Relaxed structures: B2O3

Sheets with different numbers of (0001) layers were taken from layered B2O3, stacked as in the bulk. Each sheet stands free in vacuum, and its atoms and in-plane lattice relaxed.

A sheet of B2O3 (R-3c), 3 layers, relaxed in r2SCAN+rVV10 (VASP):
15
Lattice="4.3642 0 0 -2.1821 3.7795 0 0 0 19.035" pbc="T T F"
B 2.182 1.26 6.542
B 0 0 6.566
O 1.356 0.172 6.551
O 3.538 1.089 6.551
O 1.653 2.519 6.551
O 2.714 0 9.517
B 2.182 1.26 9.543
O 0.825 1.429 9.517
O -1.357 2.35 9.517
B 0 2.52 9.492
B 0 0 12.469
O -0.53 1.26 12.484
B 0 2.52 12.493
O 1.355 2.691 12.484
O -0.826 3.608 12.484

A sheet of B2O3 (R-3c), 3 layers, relaxed in rev-vdW-DF2 (VASP):
15
Lattice="4.3908 0 0 -2.1954 3.8025 0 0 0 19.035" pbc="T T F"
B 0 0 6.48
O 1.363 0.175 6.467
O 3.558 1.093 6.467
B 2.195 1.268 6.459
O 1.665 2.535 6.467
O 2.728 0 9.517
B 2.195 1.268 9.539
O 0.831 1.44 9.517
O -1.364 2.362 9.517
B 0 2.535 9.496
B 0 0 12.555
O -0.53 1.268 12.568
B 0 2.535 12.576
O 1.362 2.709 12.568
O -0.832 3.628 12.568
